Relaxed structures: Bi3AsSe6

A uniaxial stress strained a sheet of Bi3AsSe6 along a shortest lattice vector. Positive strain is tensile. The atoms and the rest of the lattice relaxed, so that the only stress is the imposed one.

A sheet of Bi3AsSe6, relaxed in PBE (GPAW):
10
Lattice="0 -7.1325 0 4.082 0 0 0 0 19.9044" pbc="T T F"
Se 0 -4.973 6.546
Se 2.041 -0.961 6.453
As 2.041 -6.031 7.857
Bi 0 -2.349 8.048
Se 0 -7.092 9.785
Se 2.041 -3.571 9.863
Bi 2.041 -1.19 11.727
Bi 0 -4.747 11.905
Se 0 -2.358 13.401
Se 2.041 -5.957 13.455

A sheet of Bi3AsSe6, +1.2% uniaxial strain along a shortest lattice vector, relaxed in PBE (GPAW):
10
Lattice="0 -7.109 0 4.1312 0 0 0 0 19.9044" pbc="T T F"
Se 2.066 -0.982 6.468
Se 0 -4.98 6.562
As 2.066 -6.028 7.866
Bi 0 -2.359 8.053
Se 0 -7.069 9.787
Se 2.066 -3.56 9.862
Bi 2.066 -1.171 11.722
Bi 0 -4.716 11.896
Se 2.066 -5.912 13.439
Se 0 -2.324 13.385

A sheet of Bi3AsSe6, +2.4% uniaxial strain along a shortest lattice vector, relaxed in PBE (GPAW):
10
Lattice="0 -7.0851 0 4.1802 0 0 0 0 19.9044" pbc="T T F"
Se 2.09 -1.002 6.482
Se 0 -4.985 6.577
As 2.09 -6.023 7.874
Bi 0 -2.369 8.059
Se 0 -7.045 9.789
Se 2.09 -3.548 9.862
Bi 2.09 -1.152 11.716
Bi 0 -4.686 11.889
Se 2.09 -5.866 13.424
Se 0 -2.291 13.37

A sheet of Bi3AsSe6, +4.8% uniaxial strain along a shortest lattice vector, relaxed in PBE (GPAW):
10
Lattice="0 -7.0373 0 4.2781 0 0 0 0 19.9044" pbc="T T F"
Se 2.139 -1.041 6.511
Se 0 -4.994 6.606
As 2.139 -6.013 7.886
Bi 0 -2.385 8.07
Se 0 -7 9.795
Se 2.139 -3.525 9.859
Bi 2.139 -1.116 11.705
Bi 0 -4.628 11.876
Se 0 -2.226 13.341
Se 2.139 -5.777 13.394

A sheet of Bi3AsSe6, +4.8% uniaxial strain along a shortest lattice vector, other dimensions held, relaxed in PBE (GPAW):
10
Lattice="0 -7.1332 0 4.2781 0 0 0 0 19.9044" pbc="T T F"
Se 2.139 -1.022 6.526
Se 0 -5.052 6.632
As 2.139 -6.088 7.893
Bi 0 -2.394 8.078
Se 0 -7.116 9.805
Se 2.139 -3.549 9.854
Bi 2.139 -1.15 11.702
Bi 0 -4.7 11.862
Se 0 -2.295 13.325
Se 2.139 -5.867 13.366
